Relaxed structures: Ba2ZrTiO6

Shear strain was applied to Ba2ZrTiO6 between [001] and [100]. The strain is the decrease of the right angle between them, in hundredths of a radian. Indices refer to the conventional cell of the ordered crystal (P4/mmm). On the cubic axes of the simpler crystal in which Ti and Zr aren't told apart, [001] is of the type <100> and [100] is of the type <110>. Only the atoms relaxed in the strained cells.

Ba2ZrTiO6 (P4/mmm), +0.75% shear strain between [001] and [100], relaxed in PBEsol (Quantum ESPRESSO):
{"group": "P2/m", "cell": {"a": 4.106, "b": 5.756, "c": 5.756, "beta": 90.43}, "sites": [["Ba", "1e", 0.5, 0.5, 0], ["Ba", "1g", 0.5, 0, 0.5], ["O", "1d", 0.5, 0, 0], ["O", "1h", 0.5, 0.5, 0.5], ["O", "4o", 0.0003, 0.2421, 0.2421], ["Ti", "1a", 0, 0, 0], ["Zr", "1f", 0, 0.5, 0.5]]}

Ba2ZrTiO6 (P4/mmm), +1.5% shear strain between [001] and [100], relaxed in PBEsol (Quantum ESPRESSO):
{"group": "P2/m", "cell": {"a": 4.106, "b": 5.756, "c": 5.756, "beta": 90.86}, "sites": [["Ba", "1e", 0.5, 0.5, 0], ["Ba", "1g", 0.5, 0, 0.5], ["O", "1d", 0.5, 0, 0], ["O", "1h", 0.5, 0.5, 0.5], ["O", "4o", 0.0005, 0.2421, 0.2421], ["Ti", "1a", 0, 0, 0], ["Zr", "1f", 0, 0.5, 0.5]]}

Ba2ZrTiO6 (P4/mmm), +2.25% shear strain between [001] and [100], relaxed in PBEsol (Quantum ESPRESSO):
{"group": "P2/m", "cell": {"a": 4.106, "b": 5.756, "c": 5.756, "beta": 91.29}, "sites": [["Ba", "1e", 0.5, 0.5, 0], ["Ba", "1g", 0.5, 0, 0.5], ["O", "1d", 0.5, 0, 0], ["O", "1h", 0.5, 0.5, 0.5], ["O", "4o", 0.0008, 0.2421, 0.2421], ["Ti", "1a", 0, 0, 0], ["Zr", "1f", 0, 0.5, 0.5]]}
